Relaxed structures: CaAg2GeF8

One point defect at a time was put into CaAg2GeF8: F vacancy (3-fold site); Ge-on-Ag antisite; Ge interstitial. The perfect cell has 24 atoms. Its lattice was held, and the atoms relaxed.

CaAg2GeF8 (Cmmm), relaxed in r2SCAN (our DFT code):
{"group": "Cmmm", "cell": {"a": 7.397, "b": 7.554, "c": 6.683}, "sites": [["Ag", "4k", 0, 0, 0.2631], ["Ca", "2b", 0, 0.5, 0], ["F", "4g", 0.2088, 0, 0], ["F", "4h", 0.2415, 0.5, 0.5], ["F", "8n", 0, 0.335, 0.3019], ["Ge", "2c", 0, 0.5, 0.5]]}

CaAg2GeF8 (Cmmm), relaxed in PBEsol (VASP):
{"group": "Cmmm", "cell": {"a": 7.357, "b": 7.568, "c": 6.673}, "sites": [["Ag", "4k", 0, 0, 0.2621], ["Ca", "2b", 0, 0.5, 0], ["F", "4g", 0.2073, 0, 0], ["F", "4h", 0.2452, 0.5, 0.5], ["F", "8n", 0, 0.3341, 0.2996], ["Ge", "2c", 0, 0.5, 0.5]]}

CaAg2GeF8 (Cmmm), relaxed in N12 (VASP):
{"group": "Cmmm", "cell": {"a": 7.35, "b": 7.632, "c": 6.674}, "sites": [["Ag", "4k", 0, 0, 0.26], ["Ca", "2b", 0, 0.5, 0], ["F", "4g", 0.2095, 0, 0], ["F", "4h", 0.2432, 0.5, 0.5], ["F", "8n", 0, 0.3379, 0.301], ["Ge", "2c", 0, 0.5, 0.5]]}

CaAg2GeF8 (Cmmm), relaxed in WC (SIESTA):
{"group": "Cmmm", "cell": {"a": 7.367, "b": 7.644, "c": 6.734}, "sites": [["Ag", "4k", 0, 0, 0.2589], ["Ca", "2b", 0, 0.5, 0], ["F", "4g", 0.2079, 0, 0], ["F", "4h", 0.2481, 0.5, 0.5], ["F", "8n", 0, 0.3341, 0.2986], ["Ge", "2c", 0, 0.5, 0.5]]}

A neutral F vacancy (3-fold site) in CaAg2GeF8 (Cmmm), 24-atom cell, spin-polarized, relaxed in r2SCAN (our DFT code):
{"group": "Imm2", "cell": {"a": 7.554, "b": 13.366, "c": 7.397}, "sites": [["Ag", "4d", 0, 0.1005, 0.9277], ["Ag", "4d", 0, 0.367, 0.019], ["Ca", "2a", 0, 0, 0.4793], ["Ca", "2b", 0, 0.5, 0.5174], ["F", "2a", 0, 0, 0.1974], ["F", "2b", 0, 0.5, 0.2263], ["F", "2b", 0, 0.5, 0.8093], ["F", "4d", 0, 0.243, 0.2635], ["F", "4d", 0, 0.251, 0.7473], ["F", "8e", 0.1636, 0.1477, 0.5111], ["F", "8e", 0.1658, 0.3471, 0.503], ["Ge", "4d", 0, 0.2491, 0.5034]]}

A neutral F vacancy (3-fold site) in CaAg2GeF8 (Cmmm), 24-atom cell, spin-polarized, relaxed in PBEsol (VASP) (doubtful):
{"group": "Imm2", "cell": {"a": 7.568, "b": 13.346, "c": 7.357}, "sites": [["Ag", "4d", 0, 0.1003, 0.0756], ["Ag", "4d", 0, 0.368, 0.9796], ["Ca", "2a", 0, 0, 0.5281], ["Ca", "2b", 0, 0.5, 0.4813], ["F", "2a", 0, 0, 0.8125], ["F", "2b", 0, 0.5, 0.1879], ["F", "2b", 0, 0.5, 0.7733], ["F", "4d", 0, 0.2438, 0.7393], ["F", "4d", 0, 0.2489, 0.2473], ["F", "8e", 0.1643, 0.1457, 0.4893], ["F", "8e", 0.1669, 0.3483, 0.4941], ["Ge", "4d", 0, 0.249, 0.4959]]}

A neutral F vacancy (3-fold site) in CaAg2GeF8 (Cmmm), 24-atom cell, spin-polarized, relaxed in N12 (VASP) (doubtful):
{"group": "Imm2", "cell": {"a": 7.632, "b": 13.348, "c": 7.35}, "sites": [["Ag", "4d", 0, 0.101, 0.9305], ["Ag", "4d", 0, 0.3686, 0.0174], ["Ca", "2a", 0, 0, 0.4751], ["Ca", "2b", 0, 0.5, 0.5165], ["F", "2a", 0, 0, 0.1942], ["F", "2b", 0, 0.5, 0.2262], ["F", "2b", 0, 0.5, 0.8075], ["F", "4d", 0, 0.2449, 0.2626], ["F", "4d", 0, 0.2484, 0.7495], ["F", "8e", 0.1606, 0.1462, 0.5095], ["F", "8e", 0.1627, 0.3476, 0.5057], ["Ge", "4d", 0, 0.2488, 0.5039]]}

A neutral F vacancy (3-fold site) in CaAg2GeF8 (Cmmm), 24-atom cell, spin-polarized, relaxed in WC (SIESTA) (doubtful):
{"group": "Imm2", "cell": {"a": 7.644, "b": 13.467, "c": 7.367}, "sites": [["Ag", "4d", 0, 0.1009, 0.916], ["Ag", "4d", 0, 0.3686, 0.0242], ["Ca", "2a", 0, 0, 0.4637], ["Ca", "2b", 0, 0.5, 0.5205], ["F", "2a", 0, 0, 0.1792], ["F", "2b", 0, 0.5, 0.2289], ["F", "2b", 0, 0.5, 0.8135], ["F", "4d", 0, 0.2396, 0.2594], ["F", "4d", 0, 0.2521, 0.7564], ["F", "8e", 0.1639, 0.144, 0.5168], ["F", "8e", 0.1674, 0.3487, 0.5034], ["Ge", "4d", 0, 0.2488, 0.5049]]}

A neutral Ge-on-Ag antisite in CaAg2GeF8 (Cmmm), 24-atom cell, spin-polarized, relaxed in r2SCAN (our DFT code):
24
Lattice="-5.1142 0 -5.3437 5.4576 0 -5.2232 -0.1717 -6.6831 5.2834" pbc="T T T"
F 2.005 -1.895 -7.038
F -0.881 -0.049 -6.383
Ge 0.172 -5.017 -5.283
Ag 0.172 -1.819 -5.283
F 1.127 -6.423 -4.285
F 1.224 -0.049 -4.184
F 1.512 -3.292 -3.883
F -1.377 -5.115 -3.801
F 3.646 -1.989 -3.489
F -1.662 -1.895 -3.529
Ca -2.557 -6.65 -2.672
Ge -2.557 -3.291 -2.672
Ca 2.729 -6.613 -2.612
Ge 2.729 -3.29 -2.612
F 1.837 -4.651 -1.758
F 1.812 -1.989 -1.734
F -3.737 -5.115 -1.542
F -1.256 -3.29 -1.313
F 3.946 -3.292 -1.34
F 4.33 -6.423 -0.938
Ag 0 -4.981 0
Ag 0 -1.809 0
F 1.256 -3.29 1.313
F -1.837 -4.651 1.758

A neutral Ge-on-Ag antisite in CaAg2GeF8 (Cmmm), 24-atom cell, spin-polarized, relaxed in PBEsol (VASP):
24
Lattice="-5.0865 0 -5.3147 5.4675 0 -5.2326 -0.1905 -6.6728 5.2737" pbc="T T T"
F 2.001 -1.857 -7.007
F -0.857 -0.027 -6.369
Ge 0.19 -5.003 -5.274
Ag 0.19 -1.78 -5.274
F 1.136 -6.446 -4.285
F 1.238 -0.027 -4.179
F 1.496 -3.324 -3.91
F -1.431 -4.948 -3.722
F 3.646 -1.986 -3.49
F -1.62 -1.857 -3.541
Ca -2.543 -6.638 -2.657
Ge -2.543 -3.327 -2.657
Ca 2.734 -6.648 -2.616
Ge 2.734 -3.312 -2.616
F 1.838 -4.678 -1.759
F 1.821 -1.986 -1.743
F -3.655 -4.948 -1.593
F -1.214 -3.348 -1.269
F 3.972 -3.324 -1.323
F 4.331 -6.446 -0.947
Ag 0 -4.967 0
Ag 0 -1.844 0
F 1.214 -3.348 1.269
F -1.838 -4.678 1.759

A neutral Ge-on-Ag antisite in CaAg2GeF8 (Cmmm), 24-atom cell, spin-polarized, relaxed in N12 (VASP):
24
Lattice="-5.0821 0 -5.3101 5.514 0 -5.2772 -0.216 -6.6742 5.2937" pbc="T T T"
F 2.066 -1.856 -7.064
F -0.842 -0.029 -6.399
Ge 0.216 -5.032 -5.294
Ag 0.216 -1.763 -5.294
F 1.166 -6.448 -4.301
F 1.274 -0.029 -4.188
F 1.531 -3.325 -3.92
F -1.423 -4.96 -3.725
F 3.658 -1.997 -3.501
F -1.634 -1.856 -3.523
Ca -2.541 -6.629 -2.655
Ge -2.541 -3.319 -2.655
Ca 2.757 -6.644 -2.639
Ge 2.757 -3.31 -2.639
F 1.874 -4.67 -1.794
F 1.856 -1.997 -1.776
F -3.659 -4.96 -1.585
F 3.983 -3.325 -1.357
F -1.222 -3.333 -1.277
F 4.348 -6.448 -0.977
Ag 0 -4.979 0
Ag 0 -1.849 0
F 1.222 -3.333 1.277
F -1.874 -4.67 1.794

A neutral Ge-on-Ag antisite in CaAg2GeF8 (Cmmm), 24-atom cell, spin-polarized, relaxed in WC (SIESTA) (doubtful):
24
Lattice="-5.0939 0 -5.3225 5.5227 0 -5.2855 -0.2144 -6.7336 5.304" pbc="T T T"
F 2.034 -1.835 -7.045
F -0.835 -0.009 -6.4
Ge 0.214 -5.048 -5.304
Ag 0.214 -1.764 -5.304
F 1.17 -6.534 -4.306
F 1.263 -0.009 -4.208
F 1.503 -3.364 -3.957
F -1.43 -5.013 -3.731
F -1.605 -1.835 -3.563
F 3.681 -2.002 -3.522
Ca -2.547 -6.698 -2.661
Ge -2.547 -3.352 -2.661
Ca 2.761 -6.711 -2.643
Ge 2.761 -3.347 -2.643
F 1.856 -4.728 -1.776
F 1.842 -2.002 -1.763
F -3.664 -5.013 -1.592
F 4.019 -3.364 -1.328
F -1.181 -3.4 -1.234
F 4.353 -6.534 -0.98
Ag 0 -5.021 0
Ag 0 -1.828 0
F 1.181 -3.4 1.234
F -1.856 -4.728 1.776

A neutral Ge interstitial in CaAg2GeF8 (Cmmm), 24-atom cell, relaxed in r2SCAN (our DFT code):
{"group": "Imm2", "cell": {"a": 7.397, "b": 13.366, "c": 7.554}, "sites": [["Ag", "4d", 0, 0.1695, 0.0131], ["Ag", "4d", 0, 0.3956, 0.1422], ["Ca", "2a", 0, 0, 0.3635], ["Ca", "2b", 0, 0.5, 0.5887], ["F", "4c", 0.2151, 0.5, 0.7881], ["F", "4c", 0.2176, 0.5, 0.3342], ["F", "4d", 0, 0.093, 0.6272], ["F", "4d", 0, 0.1744, 0.3392], ["F", "4d", 0, 0.2879, 0.7686], ["F", "4d", 0, 0.3458, 0.4581], ["F", "8e", 0.2442, 0.2167, 0.5685], ["Ge", "2a", 0, 0, 0.917], ["Ge", "4d", 0, 0.2243, 0.5625]]}

A neutral Ge interstitial in CaAg2GeF8 (Cmmm), 24-atom cell, relaxed in PBEsol (VASP):
{"group": "Imm2", "cell": {"a": 7.357, "b": 13.346, "c": 7.568}, "sites": [["Ag", "4d", 0, 0.1683, 0.984], ["Ag", "4d", 0, 0.3962, 0.8519], ["Ca", "2a", 0, 0, 0.6365], ["Ca", "2b", 0, 0.5, 0.4161], ["F", "4c", 0.217, 0.5, 0.6679], ["F", "4c", 0.223, 0.5, 0.2298], ["F", "4d", 0, 0.091, 0.3702], ["F", "4d", 0, 0.1733, 0.6596], ["F", "4d", 0, 0.2879, 0.228], ["F", "4d", 0, 0.3458, 0.5412], ["F", "8e", 0.2482, 0.2155, 0.4291], ["Ge", "2a", 0, 0, 0.087], ["Ge", "4d", 0, 0.2237, 0.4346]]}

A neutral Ge interstitial in CaAg2GeF8 (Cmmm), 24-atom cell, relaxed in N12 (VASP):
{"group": "Imm2", "cell": {"a": 7.35, "b": 13.348, "c": 7.632}, "sites": [["Ag", "4d", 0, 0.17, 0.0159], ["Ag", "4d", 0, 0.3935, 0.1591], ["Ca", "2a", 0, 0, 0.3656], ["Ca", "2b", 0, 0.5, 0.5813], ["F", "4c", 0.212, 0.5, 0.3364], ["F", "4c", 0.2315, 0.5, 0.7558], ["F", "4d", 0, 0.0913, 0.6275], ["F", "4d", 0, 0.1727, 0.3432], ["F", "4d", 0, 0.2838, 0.7685], ["F", "4d", 0, 0.3442, 0.4644], ["F", "8e", 0.2456, 0.2142, 0.5689], ["Ge", "2a", 0, 0, 0.9166], ["Ge", "4d", 0, 0.2221, 0.5643]]}

A neutral Ge interstitial in CaAg2GeF8 (Cmmm), 24-atom cell, relaxed in WC (SIESTA):
{"group": "Imm2", "cell": {"a": 7.367, "b": 13.467, "c": 7.644}, "sites": [["Ag", "4d", 0, 0.17, 0.0131], ["Ag", "4d", 0, 0.3947, 0.1559], ["Ca", "2a", 0, 0, 0.3688], ["Ca", "2b", 0, 0.5, 0.5802], ["F", "4c", 0.21, 0.5, 0.3343], ["F", "4c", 0.2333, 0.5, 0.7538], ["F", "4d", 0, 0.0902, 0.6319], ["F", "4d", 0, 0.1721, 0.3409], ["F", "4d", 0, 0.2887, 0.7721], ["F", "4d", 0, 0.3452, 0.4599], ["F", "8e", 0.2493, 0.2857, 0.0711], ["Ge", "2a", 0, 0, 0.9197], ["Ge", "4d", 0, 0.2229, 0.5665]]}
